Relaxed structures: YNbO4

Biaxial strain was applied to YNbO4 in the (100) plane. Positive strain is tensile. Indices refer to the conventional cell of the ordered crystal (P21). The atoms and the rest of the lattice relaxed, so that the only stress is the imposed one.

YNbO4 (P21), -0.8% biaxial strain in the (100) plane, relaxed in PBEsol (VASP):
{"group": "P2_1", "cell": {"a": 5.19, "b": 5.135, "c": 5.291, "beta": 97.98}, "sites": [["Nb", "2a", 0.2822, 0.0571, 0.9599], ["O", "2a", 0.0421, 0.3096, 0.0627], ["O", "2a", 0.1307, 0.1117, 0.6022], ["O", "2a", 0.441, 0.7798, 0.209], ["O", "2a", 0.4708, 0.7571, 0.7657], ["Y", "2a", 0.2705, 0.4847, 0.4622]]}

YNbO4 (P21), -1.6% biaxial strain in the (100) plane, relaxed in PBEsol (VASP):
{"group": "P2_1", "cell": {"a": 5.221, "b": 5.094, "c": 5.248, "beta": 97.95}, "sites": [["Nb", "2a", 0.2818, 0.0555, 0.9591], ["O", "2a", 0.0419, 0.3131, 0.0588], ["O", "2a", 0.1334, 0.1062, 0.5972], ["O", "2a", 0.4427, 0.7797, 0.2105], ["O", "2a", 0.4738, 0.7581, 0.7663], ["Y", "2a", 0.2682, 0.4874, 0.4625]]}

YNbO4 (P21), -2.4% biaxial strain in the (100) plane, relaxed in PBEsol (VASP):
{"group": "P2_1", "cell": {"a": 5.205, "b": 5.053, "c": 5.252, "beta": 97.91}, "sites": [["Nb", "2a", 0.0416, 0.4464, 0.7186], ["O", "2a", 0.054, 0.6822, 0.042], ["O", "2a", 0.2121, 0.2205, 0.4445], ["O", "2a", 0.2331, 0.7411, 0.5228], ["O", "2a", 0.4081, 0.4001, 0.8638], ["Y", "2a", 0.4629, 0.5098, 0.2657]]}

YNbO4 (P21), -2.4% biaxial strain in the (100) plane, other dimensions held, relaxed in PBEsol (VASP):
{"group": "P2_1", "cell": {"a": 5.156, "b": 5.053, "c": 5.205, "beta": 97.82}, "sites": [["Nb", "2a", 0.2807, 0.0502, 0.9573], ["O", "2a", 0.0466, 0.3331, 0.0468], ["O", "2a", 0.1396, 0.0939, 0.5867], ["O", "2a", 0.4414, 0.7788, 0.2125], ["O", "2a", 0.4756, 0.756, 0.769], ["Y", "2a", 0.2673, 0.4881, 0.4649]]}
